Crystal record: Zr3GeP (Cmcm)

Zr3GeP was modelled from Zr3GeN (Cmcm) by replacing N by P.

The geometry is from r2SCAN (our DFT code, 500 eV cutoff) under symmetry constraints. Single-point runs followed with LDA (VASP). Values from PBEsol (our DFT code) and the machine-learned potential PET-OMAD-S follow a separate relaxation.

Computing times, on virtual CPUs of a shared AMD EPYC server
Method | k-points | One run
r2SCAN (our DFT code) | 9×9×4 | 76 s on 1 CPU
PBEsol (our DFT code) | 9×9×4 | 53 s on 1 CPU
LDA (VASP) | 9×9×4 | not given
PET-OMAD-S | n/a | under 1 s on 1 CPU
One run is the wall time to compute the 10-atom cell from scratch, at fixed geometry with those k-points, plus any analysis of its bands, orbitals and charges, which differs between methods.

The formation energy's elemental references include orthorhombic P. The density of states is a broadened average over interpolated bands, and can be 20% or more from the value at the Fermi level itself.

The crystal is orthorhombic (Cmcm). Its primitive cell in POSCAR format:
Zr3GeP
1.0
1.87 -5.7293 0
1.87 5.7293 0
0 0 9.3763
P Ge Zr
2 2 6
Direct
0 0 0
0 0 0.5
0.2546 0.7454 0.25
0.7454 0.2546 0.75
0.9298 0.0702 0.25
0.0702 0.9298 0.75
0.6425 0.3575 0.0645
0.3575 0.6425 0.9355
0.3575 0.6425 0.5645
0.6425 0.3575 0.4355

Formation energy (eV/atom): r2SCAN gives −1.071, PBEsol gives −1.036, PET-OMAD-S gives −1.051
Volume per atom (Å³): r2SCAN gives 20.09, PBEsol gives 19.41, PET-OMAD-S gives 19.55
Bulk modulus (GPa): r2SCAN gives 125, PBEsol gives 121, PET-OMAD-S gives 117
Density of states at E_F (states/eV per atom): r2SCAN gives 0.62, PBEsol gives 0.66, LDA gives 0.70
Shear modulus (GPa): r2SCAN gives 56, PBEsol gives 45, PET-OMAD-S gives 50
Debye temperature from elasticity (K): r2SCAN gives 366, PBEsol gives 327, PET-OMAD-S gives 344

It has no band gap in r2SCAN, and the states at the Fermi level are mainly Zr d.

At 0 K, PBEsol finds no imaginary vibration at the zone centre.